Relaxed structures: YMnFeGe2

In YMnFeGe2, a fraction x of the Fe atoms was replaced by Co. Every composition used one cell of 10 atoms with 2 of these sites, and the atoms and the lattice relaxed.

YMnFeGe2 (I-4m2), spin-polarized, relaxed in HSE06:
{"group": "I-4m2", "cell": {"a": 4.021, "c": 11.166}, "sites": [["Fe", "2c", 0, 0.5, 0.25], ["Ge", "4e", 0, 0, 0.3894], ["Mn", "2d", 0, 0.5, 0.75], ["Y", "2a", 0, 0, 0]]}

Y2Mn2FeCoGe4 (C222), spin-polarized, relaxed in PBEsol:
{"group": "C222", "cell": {"a": 5.515, "b": 10.404, "c": 5.51}, "sites": [["Co", "2d", 0, 0, 0.5], ["Fe", "2b", 0, 0.5, 0], ["Ge", "8l", 0.2499, 0.3721, 0.251], ["Mn", "2a", 0, 0, 0], ["Mn", "2c", 0, 0.5, 0.5], ["Y", "4k", 0.25, 0.25, 0.7502]]}

Y2Mn2FeCoGe4 (C222), spin-polarized, relaxed in HSE06:
{"group": "C222", "cell": {"a": 5.678, "b": 11.085, "c": 5.667}, "sites": [["Co", "2d", 0, 0, 0.5], ["Fe", "2b", 0, 0.5, 0], ["Ge", "8l", 0.2482, 0.1391, 0.2519], ["Mn", "2a", 0, 0, 0], ["Mn", "2c", 0, 0.5, 0.5], ["Y", "4k", 0.25, 0.25, 0.7515]]}

YMnCoGe2 (F222), spin-polarized, relaxed in r2SCAN:
{"group": "F222", "cell": {"a": 5.613, "b": 5.614, "c": 10.724}, "sites": [["Co", "4d", 0.25, 0.25, 0.75], ["Ge", "8g", 0, 0, 0.3842], ["Mn", "4c", 0.25, 0.25, 0.25], ["Y", "4a", 0, 0, 0]]}

YMnCoGe2 (started in F222), spin-polarized, relaxed in PBEsol:
{"group": "I-4m2", "cell": {"a": 3.913, "c": 10.305}, "sites": [["Co", "2c", 0, 0.5, 0.25], ["Ge", "4e", 0, 0, 0.377], ["Mn", "2d", 0, 0.5, 0.75], ["Y", "2a", 0, 0, 0]]}
